Mn2RhPd (P4/mmm)

Mn2RhPd was derived from Fe2CoPd (P4/mmm; itself made from CoFe by substitution) by replacing Fe by Mn, then replacing Co by Rh.

PBE: plane-wave DFT (VASP), gave the structure
PET-OMat-S: machine-learned potential, relaxed for itself

Computing times, on virtual CPUs of a shared server
Method | k-points | One run
PBE (VASP) | 12×12×6 | 4.4 min on 1 CPU
PET-OMat-S | n/a | under 1 s on 1 CPU
One run is the wall time to compute the 4-atom cell from scratch, at fixed geometry with those k-points, plus any analysis of its bands, orbitals and charges, which differs between methods.

The density of states is a broadened average over interpolated bands, and can be 20% or more from the value at the Fermi level itself. The formation energy's elemental references include antiferromagnetic fcc Mn. The Fermi velocity is from interpolated bands, which at times puts it 10 to 20% too low. Bulk Mn2RhPd was computed with parallel spins. At its relaxed geometry under PBE, the lower of two antiparallel starts ends about 15 meV per magnetic atom lower, so the moment, gap and stability given are not the ground state's.

Property | PBE | PET-OMat-S
Formation energy (eV/atom) | −0.189 | −0.212
Spin moment per atom (μB) | 2.23 | n/a
Volume per atom (Å³) | 14.66 | 14.67
Bulk modulus (GPa) | n/a | 127
Density of states at E_F (states/eV per atom) | 0.55 | n/a
Mean Fermi velocity (10⁵ m/s) | 3.7 | n/a

It has no band gap in PBE, and the states at the Fermi level are mainly Mn d and Rh d.

At 0 K, PET-OMat-S finds no imaginary vibration in a supercell of 16 atoms.

The crystal is tetragonal (P4/mmm). Its primitive cell in extended XYZ format, in Å:
4
Lattice="3.0946 0 0 0 3.0946 0 0 0 6.1228" pbc="T T T"
Mn 0 0 4.637
Mn 0 0 1.485
Rh 1.547 1.547 0
Pd 1.547 1.547 3.061